Relaxed structures: Hf3NbC4

Films of Hf3NbC4 with (11-20) faces were cut to different thicknesses. Each has the bulk's composition, and bare surfaces. Indices refer to the conventional cell of the ordered crystal (R-3m). On the cubic axes of the simpler crystal in which Nb and Hf aren't told apart, (11-20) is of the type {110}. The in-plane lattice was held at the bulk's, and all atoms relaxed.

The (11-20) surface of Hf3NbC4 (R-3m), 4.9 Å film, relaxed in PBE:
24
Lattice="10.8065 0 0 -0.9817 5.5554 0 0 0 16.2571" pbc="T T F"
C 9.433 0.796 6.538
C 6.407 2.116 6.511
C 3.417 3.439 6.511
C 0.392 4.759 6.538
Hf 5.403 0 6.583
Hf 2.424 1.396 6.599
Hf 7.401 4.16 6.599
Nb -0.491 2.778 6.721
Nb 0 0 8.129
C 3.913 0.684 8.129
Hf 7.86 1.41 8.129
C 0.978 2.048 8.129
Hf 4.912 2.778 8.129
C 8.846 3.507 8.129
Hf 1.964 4.146 8.129
C 5.911 4.871 8.129
Nb -0.491 2.778 9.536
Hf 5.403 0 9.674
C 9.433 0.796 9.719
Hf 2.424 1.396 9.658
C 6.407 2.116 9.746
C 3.417 3.439 9.746
Hf 7.401 4.16 9.658
C 0.392 4.759 9.719

The (11-20) surface of Hf3NbC4 (R-3m), 6.5 Å film, relaxed in PBE:
32
Lattice="10.8065 0 0 -0.9817 5.5554 0 0 0 17.8856" pbc="T T F"
Hf 5.403 0 6.605
C 9.446 0.796 6.604
Hf 2.442 1.438 6.605
C 6.414 2.09 6.581
C 3.411 3.466 6.581
Hf 7.383 4.117 6.605
C 0.379 4.759 6.604
Nb -0.491 2.778 6.797
Nb 0 0 7.958
C 3.91 0.697 8.014
Hf 4.912 2.778 8.024
C 5.915 4.858 8.014
Hf 7.867 1.392 8.056
C 0.958 2.067 8.083
C 8.867 3.488 8.083
Hf 1.958 4.163 8.056
C 9.358 0.71 9.803
Hf 2.449 1.385 9.829
Hf 7.376 4.17 9.829
C 0.467 4.845 9.803
Hf 5.403 0 9.861
C 6.406 2.08 9.871
Nb -0.491 2.778 9.928
C 3.419 3.475 9.871
Nb 0 0 11.089
C 3.902 0.688 11.305
Hf 7.873 1.34 11.281
C 0.869 1.982 11.282
Hf 4.912 2.778 11.281
C 8.955 3.574 11.282
Hf 1.951 4.216 11.281
C 5.923 4.867 11.305

The (11-20) surface of Hf3NbC4 (R-3m), 8.1 Å film, relaxed in PBE:
40
Lattice="10.8065 0 0 -0.9817 5.5554 0 0 0 19.5141" pbc="T T F"
C 6.425 2.106 6.523
C 3.399 3.449 6.523
Hf 5.403 0 6.588
C 9.472 0.809 6.577
Hf 2.423 1.432 6.608
Hf 7.401 4.123 6.608
C 0.353 4.747 6.577
Nb -0.491 2.778 6.787
C 3.914 0.692 8.036
C 5.911 4.863 8.036
Nb 0 0 8.068
Hf 7.861 1.392 8.097
C 0.959 2.068 8.117
Hf 4.912 2.778 8.081
C 8.866 3.487 8.117
Hf 1.964 4.164 8.097
Hf 5.403 0 9.757
C 9.371 0.713 9.757
Hf 2.424 1.384 9.757
C 6.391 2.084 9.757
Nb -0.491 2.778 9.757
C 3.434 3.472 9.757
Hf 7.401 4.171 9.757
C 0.454 4.842 9.757
Nb 0 0 11.446
Hf 7.861 1.392 11.417
C 0.959 2.068 11.397
Hf 4.912 2.778 11.433
C 8.866 3.487 11.397
Hf 1.964 4.164 11.417
C 3.914 0.692 11.478
C 5.911 4.863 11.478
Nb -0.491 2.778 12.727
Hf 5.403 0 12.926
C 9.472 0.809 12.937
Hf 2.423 1.432 12.907
Hf 7.401 4.123 12.907
C 0.353 4.747 12.937
C 6.425 2.106 12.991
C 3.399 3.449 12.991
